RbCuMnTe2 (I-4m2)

The starting structure is a calculated one, made by putting other elements into a structure from the Materials Project or the Crystallography Open Database and relaxing it with the learned potential PET-OMat.

The geometry is from r2SCAN (VASP, 500 eV cutoff) under symmetry constraints. Single-point runs followed with the hybrid HSE06 (VASP) and PBEsol+SOC (VASP). Values from PBEsol (VASP) follow a separate relaxation.

Computing times, on virtual CPUs of a shared Intel Xeon server
Method | k-points | One run
r2SCAN (VASP) | 9×9×9 | not given
r2SCAN (GPAW) | 9×9×9 | 21 min on 8 CPUs
PBEsol (VASP) | 9×9×9 | not given
PBEsol+SOC (VASP) | 9×9×9 | not given
TPSS (VASP) | 9×9×9 | not given
MS-PBEl (VASP) | 9×9×9 | not given
HSE12 (VASP) | 5×5×5 | not given
HSE06 (VASP) | 5×5×5 | not given
PBEsol+DMFT (w2dynamics) | 8×8×8 | not given
One run is the wall time to compute the 5-atom cell from scratch, at fixed geometry with those k-points, plus any analysis of its bands, orbitals and charges, which differs between methods. DMFT's k-points and times are for primitive cells, which can have fewer atoms, and one run covers its bands and all the iterations of its loop.

The formation energy's elemental references include antiferromagnetic fcc Mn. The spins were started parallel, and another order may lie lower.

The crystal is tetragonal (I-4m2). Its primitive cell in POSCAR format:
RbCuMnTe2
1.0
0 -4.3647 0
-4.3647 0 0
2.1823 -2.1823 -7.6937
Mn Cu Rb Te
1 1 1 2
Direct
0.75 0.75 0.5
0.25 0.25 0.5
0 0 0
0.3556 0.6444 0.2887
0.6444 0.3556 0.7113

At 0 K, the machine-learned potential MACE-MPA-0 finds no imaginary vibration in a supercell of 20 atoms.

Band gap (eV): r2SCAN gives 0.82, HSE06 gives 1.68, PBEsol gives 0.00, PBEsol+SOC gives 0.00
Formation energy (eV/atom): r2SCAN gives −0.730, PBEsol gives −0.398
Spin moment per atom (μB): r2SCAN gives 1.00, HSE06 gives 1.00, PBEsol gives 0.99, PBEsol+SOC gives 1.00
Volume per atom (Å³): r2SCAN gives 29.31, PBEsol gives 27.54
Harmonic-mean electron mass (m_e): r2SCAN gives 1.162

In r2SCAN the valence edge is mainly Te p and Cu d; the conduction edge is mainly Mn d. Dynamical mean-field theory (PBEsol+DMFT in w2dynamics; U = 6 eV and J = 0.76 eV on Mn d; a static U of 2 eV on Te p) describes the paramagnet at 600 K. Such results depend on U and J, and a gap is typically 0.6 eV off. The paramagnet is an insulator, whose gap is set by a wide band with few states. It has a gap of about 1.7 eV and unscreened d moments of up to 4.7 μB.